Crystal record: HfTiN (P2/m)

This crystal was derived from Hf2N (P-3m1) by replacing 50% of the Hf by Zr in an ordered pattern, then replacing Zr by Ti.

r2SCAN: meta-GGA DFT (our DFT code), gave the structure
HSE06: hybrid DFT (our DFT code), relaxed for itself
PBEsol: plane-wave DFT (VASP), relaxed for itself
SevenNet-l3i5: machine-learned potential, relaxed for itself

Computing times, on virtual CPUs of a shared Intel Xeon server
Method | k-points | One run
r2SCAN (our DFT code) | 8×12×7 | 3.1 min on 1 CPU
PBEsol (VASP) | 8×12×7 | not given
r2SCAN+SOC (our DFT code) | 8×12×7 | 2.8 min on 2 CPUs
HSE06 (our DFT code) | 8×11×7 | 84 s on 8 CPUs
SevenNet-l3i5 | n/a | under 1 s on 1 CPU
PBEsol+DMFT (w2dynamics) | 12×8×6 | not given
One run is the wall time to compute the 6-atom cell from scratch, at fixed geometry with those k-points, plus any analysis of its bands, orbitals and charges, which differs between methods. DMFT's k-points and times are for primitive cells, which can have fewer atoms, and one run covers its bands and all the iterations of its loop.

HSE06 tends to make a metal's bands too wide and its moments too large, so a GGA is often nearer to measurement. The density of states is a broadened average over interpolated bands, and can be 20% or more from the value at the Fermi level itself.

data_HfTiN
_symmetry_space_group_name_H-M 'P2/m'
_symmetry_Int_Tables_number 10
_cell_length_a 5.012
_cell_length_b 3.134
_cell_length_c 5.33
_cell_angle_alpha 90
_cell_angle_beta 93.22
_cell_angle_gamma 90
loop_
_atom_site_label
_atom_site_fract_x
_atom_site_fract_y
_atom_site_fract_z
N1 0 0 0
N2 0 0.5 0.5
Ti1 0.2228 0.5 0.1783
Hf1 0.2646 0 0.6831

Property | r2SCAN | HSE06 | PBEsol | SevenNet-l3i5
Formation energy (eV/atom) | −1.384 | −1.327 | −1.407 | −1.235
Volume per atom (Å³) | 13.93 | 13.89 | 13.61 | 14.24
Bulk modulus (GPa) | n/a | n/a | n/a | 169
Density of states within 0.4 eV of E_F (states/eV per atom) | 0.61 | 0.44 | 0.64 | n/a

It has no band gap in r2SCAN, and the states at the Fermi level are mainly Ti d and Hf d. It has none in HSE06 either. Dynamical mean-field theory (PBEsol+DMFT in w2dynamics; U = 4.6 eV and J = 0.57 eV on Ti d; a static U of 6 eV on N p) describes the paramagnet at 600 K. Such results depend on U and J, and some true Mott insulators stay metals. The paramagnet is a Fermi liquid. It has a mass enhancement of 1.1 and no large unscreened d moment.

At 0 K, SevenNet-l3i5 finds no imaginary vibration in a supercell of 48 atoms.